Zn2SbPO6 (Cmcm)

This crystal was built from Mg2BiPO6 (Cmcm) by replacing Bi by Sb, then replacing Mg by Zn.

r2SCAN: meta-GGA DFT (VASP), gave the structure
HSE06: hybrid DFT (VASP), at the r2SCAN geometry
PBEsol: plane-wave DFT (VASP), relaxed for itself

Computing times, on virtual CPUs of a shared Intel Xeon server
Method | k-points | One run
r2SCAN (VASP) | 5×5×6 | 3.3 min on 16 CPUs
PBEsol (VASP) | 5×5×6 | 2 min on 6 CPUs
HSE06 (VASP) | 2×2×3 | 8.6 min on 16 CPUs
One run is the wall time to compute the 20-atom cell from scratch, at fixed geometry with those k-points, plus any analysis of its bands, orbitals and charges, which differs between methods. Semilocal runs correct the energies, forces and stresses of HSE06 (VASP) for a coarse k-mesh, and a single run's time leaves them out.

Spin-orbit coupling is left out of the properties listed below, though the crystal holds Sb. The formation energy's elemental references include orthorhombic P. The HSE06 k-mesh is coarse, which can put its gap about 0.05 eV off.

{"space_group": "Cmcm (No. 63)", "abc_angstrom": [7.791, 12.004, 5.217], "angles": [90, 90, 90], "sites": [["O", "8e", 0.1628, 0, 0], ["O", "8f", 0, 0.3791, 0.0076], ["O", "8g", 0.1633, 0.2348, 0.25], ["Zn", "8g", 0.305, 0.1017, 0.25], ["P", "4c", 0, 0.3031, 0.25], ["Sb", "4c", 0, 0.0879, 0.75]]}

Zn has 5 O at 1.94 to 2.10 Å; Sb has 4 O at 2.10 Å; P has 4 O at 1.51 to 1.56 Å.

Property | Method and value
Band gap (eV) | r2SCAN gives 3.69, HSE06 gives 4.50, PBEsol gives 3.04
Formation energy (eV/atom) | r2SCAN gives −1.949, PBEsol gives −1.803
Volume per atom (Å³) | r2SCAN gives 12.20, PBEsol gives 12.19
Harmonic-mean electron mass (m_e) | r2SCAN gives 0.837, HSE06 gives 0.824, PBEsol gives 0.807
Harmonic-mean hole mass (m_e) | HSE06 gives 2.85, PBEsol gives 1.38

In r2SCAN the gap is nearly direct; the valence edge is mainly O p and Zn d; the conduction edge is mainly Sb p and O s.

At 0 K, the machine-learned potential PET-OMat-S finds it unstable, with imaginary vibration at the zone centre (down to 45i cm⁻¹).